Relaxed structures: B2PN

Biaxial strain was applied to a sheet of B2PN in its plane. Positive strain is tensile. Only the atoms relaxed in the strained cells.

A sheet of B2PN, relaxed in WC (Quantum ESPRESSO):
4
Lattice="4.3607 -2.5177 0 1.4099 2.442 0 0 0 13.0001" pbc="T T F"
P 4.323 -0.868 6.5
N 1.452 -0.838 6.5
B 0.193 -0.112 6.5
B 2.71 0.063 6.5

A sheet of B2PN, relaxed in AM05 (SIESTA):
4
Lattice="4.4065 -2.5441 0 1.4204 2.4602 0 0 0 13.0001" pbc="T T F"
P 4.363 -0.879 6.5
N 1.469 -0.848 6.5
B 0.201 -0.116 6.5
B 2.732 0.063 6.5

A sheet of B2PN, -3% biaxial strain in its plane, relaxed in PBEsol (VASP):
4
Lattice="4.2309 -2.4427 0 1.368 2.3694 0 0 0 13.0001" pbc="T T F"
N 1.419 -0.819 6.5
P 4.185 -0.837 6.5
B 0.19 -0.109 6.5
B 2.626 0.063 6.5

A sheet of B2PN, -3% biaxial strain in its plane, relaxed in WC (Quantum ESPRESSO):
4
Lattice="4.2297 -2.442 0 1.3675 2.3687 0 0 0 13.0001" pbc="T T F"
N 1.418 -0.819 6.5
P 4.184 -0.837 6.5
B 0.189 -0.109 6.5
B 2.626 0.063 6.5

A sheet of B2PN, -3% biaxial strain in its plane, relaxed in r2SCAN (our DFT code):
4
Lattice="4.2303 -2.4424 0 1.3709 2.3744 0 0 0 13.0001" pbc="T T F"
N 1.416 -0.817 6.5
P 4.19 -0.836 6.5
B 0.188 -0.108 6.5
B 2.629 0.065 6.5

A sheet of B2PN, -3% biaxial strain in its plane, relaxed in AM05 (SIESTA):
4
Lattice="4.2743 -2.4678 0 1.3775 2.3858 0 0 0 13.0001" pbc="T T F"
N 1.435 -0.828 6.5
P 4.223 -0.847 6.5
B 0.197 -0.114 6.5
B 2.647 0.062 6.5

A sheet of B2PN, -1.5% biaxial strain in its plane, relaxed in PBEsol (VASP):
4
Lattice="4.2964 -2.4805 0 1.3891 2.406 0 0 0 13.0001" pbc="T T F"
P 4.254 -0.852 6.5
N 1.436 -0.829 6.5
B 0.192 -0.111 6.5
B 2.668 0.064 6.5

A sheet of B2PN, -1.5% biaxial strain in its plane, relaxed in WC (Quantum ESPRESSO):
4
Lattice="4.2951 -2.4798 0 1.3887 2.4053 0 0 0 13.0001" pbc="T T F"
P 4.253 -0.852 6.5
N 1.435 -0.829 6.5
B 0.191 -0.11 6.5
B 2.668 0.063 6.5

A sheet of B2PN, -1.5% biaxial strain in its plane, relaxed in r2SCAN (our DFT code):
4
Lattice="4.2957 -2.4801 0 1.3921 2.4111 0 0 0 13.0001" pbc="T T F"
P 4.259 -0.851 6.5
N 1.433 -0.827 6.5
B 0.19 -0.109 6.5
B 2.671 0.065 6.5

A sheet of B2PN, -1.5% biaxial strain in its plane, relaxed in AM05 (SIESTA):
4
Lattice="4.3404 -2.5059 0 1.3988 2.4227 0 0 0 13.0001" pbc="T T F"
P 4.292 -0.863 6.5
N 1.452 -0.838 6.5
B 0.199 -0.115 6.5
B 2.689 0.062 6.5

A sheet of B2PN, +1.5% biaxial strain in its plane, relaxed in PBEsol (VASP):
4
Lattice="4.4272 -2.5561 0 1.4314 2.4793 0 0 0 13.0001" pbc="T T F"
P 4.393 -0.883 6.5
N 1.469 -0.848 6.5
B 0.196 -0.113 6.5
B 2.752 0.064 6.5

A sheet of B2PN, +1.5% biaxial strain in its plane, relaxed in WC (Quantum ESPRESSO):
4
Lattice="4.4259 -2.5553 0 1.431 2.4785 0 0 0 13.0001" pbc="T T F"
P 4.392 -0.883 6.5
N 1.468 -0.848 6.5
B 0.195 -0.113 6.5
B 2.751 0.064 6.5

A sheet of B2PN, +1.5% biaxial strain in its plane, relaxed in r2SCAN (our DFT code):
4
Lattice="4.4265 -2.5557 0 1.4345 2.4846 0 0 0 13.0001" pbc="T T F"
P 4.398 -0.883 6.5
N 1.466 -0.846 6.5
B 0.194 -0.112 6.5
B 2.755 0.066 6.5

A sheet of B2PN, +1.5% biaxial strain in its plane, relaxed in AM05 (SIESTA):
4
Lattice="4.4726 -2.5823 0 1.4414 2.4965 0 0 0 13.0001" pbc="T T F"
N 1.486 -0.858 6.5
P 4.433 -0.895 6.5
B 0.203 -0.117 6.5
B 2.774 0.063 6.5

A sheet of B2PN, +3% biaxial strain in its plane, relaxed in PBEsol (VASP):
4
Lattice="4.4926 -2.5938 0 1.4526 2.516 0 0 0 13.0001" pbc="T T F"
N 1.486 -0.858 6.5
P 4.463 -0.899 6.5
B 0.198 -0.115 6.5
B 2.793 0.065 6.5

A sheet of B2PN, +3% biaxial strain in its plane, relaxed in WC (Quantum ESPRESSO):
4
Lattice="4.4913 -2.5931 0 1.4521 2.5152 0 0 0 13.0001" pbc="T T F"
N 1.485 -0.857 6.5
P 4.462 -0.899 6.5
B 0.198 -0.114 6.5
B 2.793 0.064 6.5

A sheet of B2PN, +3% biaxial strain in its plane, relaxed in r2SCAN (our DFT code):
4
Lattice="4.4919 -2.5934 0 1.4557 2.5213 0 0 0 13.0001" pbc="T T F"
N 1.482 -0.855 6.5
P 4.468 -0.899 6.5
B 0.196 -0.113 6.5
B 2.797 0.066 6.5

A sheet of B2PN, +3% biaxial strain in its plane, relaxed in AM05 (SIESTA):
4
Lattice="4.5387 -2.6204 0 1.4627 2.5334 0 0 0 13.0001" pbc="T T F"
N 1.502 -0.867 6.5
P 4.503 -0.911 6.5
B 0.205 -0.118 6.5
B 2.816 0.063 6.5
